Relaxed structures: MoNi3

In MoNi3, every Ni atom was replaced by Fe, Co, Cu or Au. Each began in the structure of MoNi3, and the atoms and the lattice relaxed within its symmetry.

MoNi3 (Pmmn), relaxed in PBEsol (VASP):
{"group": "Pmmn", "origin": 2, "cell": {"a": 4.18, "b": 4.966, "c": 4.406}, "sites": [["Mo", "2a", 0.25, 0.25, 0.1552], ["Ni", "2b", 0.25, 0.75, 0.1665], ["Ni", "4e", 0.25, 0.5015, 0.66]]}

MoCo3 (Pmmn), spin-polarized, relaxed in PBEsol (VASP):
{"group": "Pmmn", "origin": 2, "cell": {"a": 4.022, "b": 5.04, "c": 4.391}, "sites": [["Co", "2b", 0.25, 0.75, 0.183], ["Co", "4e", 0.25, 0.0024, 0.6644], ["Mo", "2a", 0.25, 0.25, 0.1609]]}

MoCu3 (Pmmn), relaxed in PBEsol (VASP):
{"group": "Pmmn", "origin": 2, "cell": {"a": 4.185, "b": 5.402, "c": 4.401}, "sites": [["Cu", "2b", 0.25, 0.75, 0.1883], ["Cu", "4e", 0.25, 0.5005, 0.6678], ["Mo", "2a", 0.25, 0.25, 0.1618]]}

MoCu3 (Pmmn), held on the lattice of MoNi3, relaxed in PBEsol (VASP):
{"group": "Pmmn", "origin": 2, "cell": {"a": 4.18, "b": 4.966, "c": 4.406}, "sites": [["Cu", "2b", 0.25, 0.75, 0.1824], ["Cu", "4e", 0.25, 0.5017, 0.6559], ["Mo", "2a", 0.25, 0.25, 0.1466]]}
